Relaxed structures: NaBa2ReO6

In NaBa2ReO6, a fraction x of the Ba atoms was replaced by Pb. Every composition used one cell of 10 atoms with 2 of these sites, and the atoms and the lattice relaxed.

NaBa2ReO6 (Fm-3m), relaxed in PBEsol (VASP):
{"group": "Fm-3m", "cell": {"a": 8.291}, "sites": [["Ba", "8c", 0.25, 0.25, 0.25], ["Na", "4a", 0, 0, 0], ["O", "24e", 0, 0, 0.2721], ["Re", "4b", 0, 0, 0.5]]}

NaPb2ReO6 (Fm-3m), unstable to distortion according to a learned potential, relaxed in PBEsol (VASP):
{"group": "Fm-3m", "cell": {"a": 8.12}, "sites": [["Na", "4a", 0, 0, 0], ["O", "24e", 0, 0, 0.2683], ["Pb", "8c", 0.25, 0.25, 0.25], ["Re", "4b", 0, 0, 0.5]]}
